Relaxed structures: Sc5AlN6

In Sc5AlN6, one N atom in 12 (next to 6 Sc) was replaced by C or O. All runs used one cell of 24 atoms, in which the atoms and the lattice relaxed.

C substituting for N (next to 6 Sc) in Sc5AlN6 (C2/m), 1 in 12, spin-polarized, relaxed in PBE (Quantum ESPRESSO):
24
Lattice="0.0018 -6.2997 0.0003 1.8403 -3.1501 -5.153 6.389 -1.577 5.1358" pbc="T T T"
N 2.711 -7.875 -3.862
N 2.716 -4.726 -3.858
Al 0.928 -7.864 -2.57
Sc 3.627 -6.292 -2.597
Sc 3.622 -3.159 -2.597
N 1.765 -6.292 -1.374
N 1.76 -3.158 -1.377
C 4.579 -7.876 -1.283
N 4.577 -4.726 -1.282
Sc 0.005 -6.295 -0.011
Sc 5.523 -6.294 0.027
Sc 2.732 -4.725 -0.026
Sc 5.519 -3.159 0.025
Sc 2.706 -1.576 -0.026
N 3.654 -6.301 1.264
N 3.654 -3.151 1.264
N 6.469 -7.876 1.371
N 6.463 -4.728 1.357
Sc 4.581 -7.877 2.568
Al 7.299 -6.312 2.578
Sc 4.604 -4.725 2.566
N 5.527 -6.308 3.83
N 5.526 -3.145 3.833
Sc 6.384 -4.731 5.129
